Relaxed structures: Ba3Sr2Pt

Films of Ba3Sr2Pt were cut with (010) or (100) faces. Each has the bulk's composition, and bare surfaces. Indices refer to the conventional cell of the ordered crystal (Immm). The in-plane lattice was held at the bulk's, and all atoms relaxed.

Ba3Sr2Pt (Immm), relaxed in PBEsol:
{"group": "Immm", "cell": {"a": 4.392, "b": 6.156, "c": 21.87}, "sites": [["Ba", "2a", 0, 0, 0], ["Ba", "4i", 0, 0, 0.4026], ["Pt", "2d", 0, 0.5, 0], ["Sr", "4i", 0, 0, 0.2027]]}

The (010) surface of Ba3Sr2Pt (Immm), 12.3 Å film, relaxed in r2SCAN:
24
Lattice="22.585 0 0 0 4.4987 0 0 0 22.2339" pbc="T T F"
Ba 2.1 2.249 6.329
Ba 20.485 2.249 6.329
Pt 0 0 6.521
Ba 11.293 2.249 6.468
Sr 6.707 2.249 6.571
Sr 15.878 2.249 6.571
Pt 11.293 2.249 9.483
Ba 0 0 9.551
Sr 4.57 0 9.551
Ba 9.122 0 9.571
Ba 13.463 0 9.571
Sr 18.015 0 9.551
Ba 2.17 2.249 12.662
Sr 6.723 2.249 12.683
Ba 11.293 2.249 12.683
Sr 15.862 2.249 12.683
Ba 20.415 2.249 12.662
Pt 0 0 12.75
Sr 4.586 0 15.663
Sr 17.999 0 15.663
Pt 11.293 2.249 15.713
Ba 0 0 15.766
Ba 9.193 0 15.905
Ba 13.392 0 15.905

The (010) surface of Ba3Sr2Pt (Immm), 12.3 Å film, relaxed in PBEsol:
24
Lattice="21.87 0 0 0 4.3925 0 0 0 22.2339" pbc="T T F"
Ba 2.068 2.196 6.412
Ba 19.802 2.196 6.412
Pt 0 0 6.603
Ba 10.935 2.196 6.558
Sr 6.522 2.196 6.695
Sr 15.348 2.196 6.695
Pt 10.935 2.196 9.521
Ba 0 0 9.578
Sr 4.403 0 9.591
Ba 8.806 0 9.61
Ba 13.064 0 9.61
Sr 17.467 0 9.591
Ba 2.129 2.196 12.624
Sr 6.532 2.196 12.643
Sr 15.338 2.196 12.643
Ba 19.741 2.196 12.624
Pt 0 0 12.713
Ba 10.935 2.196 12.656
Sr 4.413 0 15.539
Sr 17.457 0 15.539
Pt 10.935 2.196 15.631
Ba 0 0 15.676
Ba 8.867 0 15.822
Ba 13.002 0 15.822

The (100) surface of Ba3Sr2Pt (Immm), 8.8 Å film, relaxed in r2SCAN:
24
Lattice="22.585 0 0 0 6.2915 0 0 0 19.5889" pbc="T T F"
Ba 2.247 3.146 6.286
Ba 20.338 3.146 6.286
Ba 11.293 3.146 6.389
Pt 11.293 0 6.715
Sr 6.753 3.146 6.705
Sr 15.832 3.146 6.705
Pt 0 3.146 8.3
Ba 0 0 8.486
Sr 4.58 0 8.717
Sr 18.005 0 8.717
Ba 9.198 0 8.831
Ba 13.387 0 8.831
Ba 2.094 3.146 10.758
Ba 20.491 3.146 10.758
Sr 6.712 3.146 10.872
Sr 15.873 3.146 10.872
Ba 11.293 3.146 11.102
Pt 11.293 0 11.289
Sr 4.539 0 12.884
Sr 18.046 0 12.884
Pt 0 3.146 12.874
Ba 0 0 13.2
Ba 9.046 0 13.303
Ba 13.539 0 13.303

The (100) surface of Ba3Sr2Pt (Immm), 8.8 Å film, relaxed in PBEsol:
24
Lattice="21.87 0 0 0 6.1559 0 0 0 19.5889" pbc="T T F"
Ba 2.189 3.078 6.405
Ba 10.935 3.078 6.416
Ba 19.681 3.078 6.405
Pt 10.935 0 6.699
Sr 6.574 3.078 6.748
Sr 15.296 3.078 6.748
Pt 0 3.078 8.405
Ba 0 0 8.612
Sr 4.427 0 8.763
Ba 8.88 0 8.8
Ba 12.99 0 8.8
Sr 17.443 0 8.763
Ba 2.055 3.078 10.789
Sr 6.508 3.078 10.826
Sr 15.362 3.078 10.826
Ba 19.815 3.078 10.789
Ba 10.935 3.078 10.977
Pt 10.935 0 11.183
Sr 4.361 0 12.84
Sr 17.509 0 12.84
Pt 0 3.078 12.89
Ba 0 0 13.173
Ba 8.746 0 13.184
Ba 13.124 0 13.184
